Relaxed structures: Re2C

Films of Re2C with (10-10) faces were cut to different thicknesses. Each has the bulk's composition, and bare surfaces. The in-plane lattice was held at the bulk's, and all atoms relaxed.

Re2C (P63/mmc), relaxed in PBE (VASP):
{"group": "P6_3/mmc", "cell": {"a": 2.862, "c": 9.899}, "sites": [["C", "2c", "1/3", "2/3", 0.25], ["Re", "4f", "1/3", "2/3", 0.6082]]}

The (10-10) surface of Re2C (P63/mmc), 5.0 Å film, relaxed in PBE (VASP):
12
Lattice="2.862 0 0 0 9.8935 0 0 0 16.3007" pbc="T T F"
C 0 2.473 6.074
Re 1.431 1.108 6.624
Re 1.431 3.838 6.624
C 1.431 7.42 6.894
Re 0 6.033 7.37
Re 0 8.807 7.37
Re 0 1.086 8.931
Re 0 3.861 8.931
C 1.431 2.473 9.406
Re 1.431 6.055 9.677
Re 1.431 8.785 9.677
C 0 7.42 10.226

The (10-10) surface of Re2C (P63/mmc), 5.0 Å film, relaxed in r2SCAN (our DFT code):
12
Lattice="2.8466 0 0 0 9.8431 0 0 0 16.3007" pbc="T T F"
C 0 2.461 6.1
Re 1.423 1.105 6.628
Re 1.423 3.817 6.628
C 1.423 7.382 6.909
Re 0 6.002 7.376
Re 0 8.762 7.376
Re 0 1.081 8.925
Re 0 3.841 8.925
C 1.423 2.461 9.391
Re 1.423 6.026 9.673
Re 1.423 8.739 9.673
C 0 7.382 10.201

The (10-10) surface of Re2C (P63/mmc), 7.4 Å film, relaxed in PBE (VASP):
18
Lattice="2.862 0 0 0 9.8935 0 0 0 18.7763" pbc="T T F"
Re 1.431 1.049 6.622
Re 1.431 3.897 6.622
C 1.431 7.42 6.695
C 0 2.473 7.144
Re 0 6.048 7.314
Re 0 8.793 7.314
Re 0 1.073 8.949
Re 0 3.874 8.949
C 0 7.42 9.032
C 1.431 2.473 9.745
Re 1.431 6.02 9.827
Re 1.431 8.82 9.827
Re 1.431 1.101 11.462
Re 1.431 3.846 11.462
C 1.431 7.42 11.633
C 0 2.473 12.081
Re 0 5.996 12.154
Re 0 8.844 12.154

The (10-10) surface of Re2C (P63/mmc), 7.4 Å film, relaxed in r2SCAN (our DFT code):
18
Lattice="2.8466 0 0 0 9.8431 0 0 0 18.7763" pbc="T T F"
Re 1.423 1.048 6.639
Re 1.423 3.874 6.639
C 1.423 7.382 6.714
C 0 2.461 7.139
Re 0 6.019 7.326
Re 0 8.745 7.326
Re 0 1.068 8.952
Re 0 3.854 8.952
C 0 7.382 9.038
C 1.423 2.461 9.738
Re 1.423 5.989 9.825
Re 1.423 8.776 9.825
Re 1.423 1.098 11.451
Re 1.423 3.824 11.451
C 1.423 7.382 11.637
C 0 2.461 12.063
Re 0 5.97 12.137
Re 0 8.795 12.137

The (10-10) surface of Re2C (P63/mmc), 9.9 Å film, relaxed in PBE (VASP):
24
Lattice="2.862 0 0 0 9.8935 0 0 0 21.2519" pbc="T T F"
Re 1.431 1.053 6.621
Re 1.431 3.894 6.621
C 1.431 7.42 6.693
C 0 2.473 7.183
Re 0 6.045 7.321
Re 0 8.795 7.321
Re 0 1.076 8.946
Re 0 3.871 8.946
C 0 7.42 9.019
C 1.431 2.473 9.791
Re 1.431 6.016 9.795
Re 1.431 8.824 9.795
Re 1.431 1.069 11.456
Re 1.431 3.878 11.456
C 1.431 7.42 11.461
C 0 2.473 12.233
Re 0 6.023 12.305
Re 0 8.817 12.305
Re 0 1.098 13.931
Re 0 3.848 13.931
C 0 7.42 14.069
C 1.431 2.473 14.559
Re 1.431 6 14.631
Re 1.431 8.84 14.631

The (10-10) surface of Re2C (P63/mmc), 9.9 Å film, relaxed in r2SCAN (our DFT code):
24
Lattice="2.8466 0 0 0 9.8431 0 0 0 21.2519" pbc="T T F"
Re 1.423 1.053 6.647
Re 1.423 3.869 6.647
C 1.423 7.382 6.717
C 0 2.461 7.197
Re 0 6.017 7.339
Re 0 8.748 7.339
Re 0 1.071 8.956
Re 0 3.851 8.956
C 0 7.382 9.029
C 1.423 2.461 9.795
Re 1.423 5.986 9.798
Re 1.423 8.779 9.798
Re 1.423 1.064 11.454
Re 1.423 3.857 11.454
C 1.423 7.382 11.457
C 0 2.461 12.223
Re 0 5.993 12.296
Re 0 8.772 12.296
Re 0 1.095 13.913
Re 0 3.827 13.913
C 0 7.382 14.055
C 1.423 2.461 14.535
Re 1.423 5.975 14.605
Re 1.423 8.79 14.605
